Relaxed structures: Pt2Bi3Sb

Films of Pt2Bi3Sb with (0001) faces were cut to different thicknesses. Each has the bulk's composition, and bare surfaces. Indices refer to the conventional cell of the ordered crystal (R-3). On the cubic axes of the simpler crystal in which Sb and Bi aren't told apart, (0001) is of the type {111}. The in-plane lattice was held at the bulk's, and all atoms relaxed.

The (0001) surface of Pt2Bi3Sb (R-3), 4.0 Å film, relaxed in PBEsol:
12
Lattice="9.2857 0 0 -4.6429 8.0417 0 0 0 15.9753" pbc="T T F"
Bi 0 2.698 6.996
Bi -2.306 6.692 6.996
Bi 2.306 6.692 6.996
Sb 4.643 2.681 7.194
Pt 2.321 1.34 7.988
Pt 6.964 1.34 7.988
Pt 0 5.361 7.988
Pt 4.643 5.361 7.988
Sb 0 0 8.782
Bi -2.306 4.03 8.98
Bi 2.306 4.03 8.98
Bi 0 8.024 8.98

The (0001) surface of Pt2Bi3Sb (R-3), 7.9 Å film, relaxed in PBEsol:
24
Lattice="9.2857 0 0 -4.6429 8.0417 0 0 0 19.9268" pbc="T T F"
Bi 0 2.692 6.848
Bi -2.312 6.695 6.848
Bi 2.311 6.696 6.848
Sb 4.643 2.681 7.164
Pt 0 5.361 7.864
Pt 2.322 1.341 7.955
Pt 6.964 1.341 7.955
Pt 4.643 5.361 7.955
Sb 0 0 8.724
Bi -2.251 4.061 8.945
Bi 2.252 4.062 8.945
Bi 0 7.961 8.945
Bi 2.251 1.3 10.982
Bi 7.034 1.3 10.982
Bi 4.643 5.442 10.982
Sb 0 5.361 11.202
Pt 4.643 0.001 11.972
Pt -2.322 4.02 11.972
Pt 2.322 4.021 11.972
Pt 0 0 12.063
Sb 4.643 2.681 12.762
Bi 0 2.669 13.079
Bi -2.331 6.707 13.079
Bi 2.332 6.707 13.079

The (0001) surface of Pt2Bi3Sb (R-3), 11.9 Å film, relaxed in PBEsol:
36
Lattice="9.2857 0 0 -4.6429 8.0417 0 0 0 23.8784" pbc="T T F"
Bi 0.496 2.986 6.667
Bi -2.305 6.119 6.667
Bi 1.809 6.978 6.667
Sb 0 0 7.528
Pt 0 5.361 7.979
Pt 6.93 1.268 8.06
Pt 2.276 1.406 8.06
Pt 4.723 5.368 8.06
Sb 4.643 2.681 8.322
Bi -1.343 3.419 9.41
Bi 2.354 5.169 9.41
Bi -1.01 7.495 9.41
Bi 1.105 2.018 10.462
Bi -3.448 6.076 10.462
Bi 2.343 7.989 10.462
Sb 4.643 2.681 11.316
Pt 0 0 11.939
Pt 4.643 0 11.939
Pt -2.321 4.021 11.939
Pt 2.321 4.021 11.939
Sb 0 5.361 12.562
Bi 2.3 0.052 13.416
Bi 8.09 1.966 13.416
Bi 3.538 6.023 13.416
Bi 5.653 0.546 14.469
Bi 2.289 2.873 14.469
Bi 5.986 4.623 14.469
Sb 0 5.361 15.557
Pt -0.08 2.674 15.819
Pt 2.367 6.636 15.819
Pt -2.288 6.774 15.819
Pt 4.643 2.681 15.9
Sb 0 0 16.35
Bi 2.834 1.064 17.211
Bi 6.948 1.922 17.211
Bi 4.147 5.056 17.211
